Computed properties of Nb3Zn (Pmm2)

Nb3Zn was modelled from Ti3Zn (Pmm2; itself made from Ti by substitution) by replacing Ti by Nb.

We optimised the atoms and lattice with plane-wave PBEsol in VASP, keeping the symmetry. For comparison we relaxed it with PBE (GPAW).

Computing times, on virtual CPUs of a shared server
Method | k-points | One run
PBEsol (VASP) | 13×8×7 | not given
PBE (GPAW) | 13×8×7 | 2.2 min on 2 CPUs
revTPSS (VASP) | 13×8×7 | not given
One run is the wall time to compute the 4-atom cell from scratch, at fixed geometry with those k-points, plus any analysis of its bands, orbitals and charges, which differs between methods.

A machine-learned potential finds that this structure, once disturbed, distorts and gains at least 93 meV per atom. The density of states is a broadened average over interpolated bands, and can be 20% or more from the value at the Fermi level itself. The Fermi velocity is from interpolated bands, which at times puts it 10 to 20% too low.

data_Nb3Zn
_symmetry_space_group_name_H-M 'Pmm2'
_symmetry_Int_Tables_number 25
_cell_length_a 2.649
_cell_length_b 4.787
_cell_length_c 5.305
_cell_angle_alpha 90
_cell_angle_beta 90
_cell_angle_gamma 90
loop_
_atom_site_label
_atom_site_fract_x
_atom_site_fract_y
_atom_site_fract_z
Nb1 0.5 0.5 0.6498
Nb2 0 0.5 0.1411
Nb3 0.5 0 0.3587
Zn1 0 0 0.8505

Property | PBEsol | PBE
Formation energy (eV/atom) | 0.135 | 0.131
Volume per atom (Å³) | 16.82 | 17.45
Density of states at E_F (states/eV per atom) | 0.98 | 1.03
Highest phonon at Γ (cm⁻¹) | 214 | n/a
Mean Fermi velocity (10⁵ m/s) | 3.1 | 2.9

It has no band gap in PBEsol, and the states at the Fermi level are mainly Nb d. The machine-learned potential MACE-MPA-0 has no result, as its cell changes shape by over a third as it relaxes.

At 0 K, PBEsol finds it unstable, with imaginary vibration at the zone centre (down to 117i cm⁻¹). In PBEsol it is unstable against its elements.